Relaxed structures: SiO2

One point defect at a time was put into SiO2: O vacancy; Si vacancy; Si interstitial. The perfect cell has 24 atoms. Its lattice was held, and the atoms relaxed.

A neutral O vacancy in SiO2 (P43212), 24-atom cell, relaxed in LDA (VASP):
23
Lattice="0 -4.9569 4.9569 0 -4.9569 -4.9569 6.8853 4.9569 0" pbc="T T T"
O 0.571 -5.35 -4.084
O 1.26 -2.886 -3.694
O 2.103 -5.944 -2.016
O 2.257 -1.319 -1.909
Si 4.991 -3.366 -1.467
Si 5.183 1.266 -1.477
O 4.523 -0.181 -1.27
O 4.327 -4.816 -1.241
Si 3.351 -6.059 -0.994
Si 3.602 -1.474 -1.007
O 6.334 -3.353 -0.543
O 6.446 1.356 -0.471
O 2.807 -5.895 0.513
O 3.086 -1.381 0.534
Si 0.013 -8.784 0.893
Si 6.801 1.143 1.09
O 0.35 -5.346 1.422
O 1.192 -2.903 1.434
Si 1.731 -1.388 1.422
Si 1.651 -6.31 1.556
O 5.505 1.621 1.942
O 5.706 -3.614 1.959
O 4.127 -2.503 3.756

A neutral Si vacancy in SiO2 (P43212), 24-atom cell, spin-polarized, relaxed in LDA (VASP):
{"group": "C2", "cell": {"a": 15.452, "b": 7.01, "c": 7.01, "beta": 116.98}, "sites": [["O", "4c", 0.0021, 0.0592, 0.8467], ["O", "4c", 0.0475, 0.5992, 0.7121], ["O", "4c", 0.0681, 0.3212, 0.01], ["O", "4c", 0.0844, 0.8638, 0.4925], ["O", "4c", 0.1575, 0.21, 0.5161], ["O", "4c", 0.1766, 0.6179, 0.1297], ["O", "4c", 0.1919, 0.9504, 0.3023], ["O", "4c", 0.2006, 0.3692, 0.8833], ["Si", "2b", 0, 0.7317, 0.5], ["Si", "4c", 0.1086, 0.0293, 0.3593], ["Si", "4c", 0.1201, 0.4831, 0.923], ["Si", "4c", 0.2469, 0.2834, 0.7379]]}

A neutral Si interstitial in SiO2 (P43212), 24-atom cell, relaxed in LDA (VASP):
25
Lattice="0 -4.9569 4.9569 0 -4.9569 -4.9569 6.8853 4.9569 0" pbc="T T T"
Si 6.388 -1.065 -3.811
O 0.97 -3.055 -3.475
O 4.38 -1.865 -2.016
O 1.941 -1.07 -1.909
Si 4.971 -3.322 -1.617
Si 5.083 1.656 -1.295
O 3.805 -4.34 -1.094
Si 3.363 -0.952 -1.14
O 3.887 0.582 -1.025
Si 3.442 -5.893 -0.85
O 6.443 1.193 -0.563
O 6.088 -3.096 -0.477
O 3.382 -1.705 0.305
O 2.706 -6.137 0.545
O 1.134 -0.775 0.896
Si 6.388 -3.662 1.024
Si 6.863 0.939 0.993
O 0.236 -5.613 1.051
O 1.438 -3.349 1.334
Si 2.187 -1.907 1.372
Si 1.484 -6.478 1.547
O 5.607 1.006 2.015
O 5.267 -3.091 2.079
O 2.639 -1.606 2.884
O 4.822 -1.796 4.249
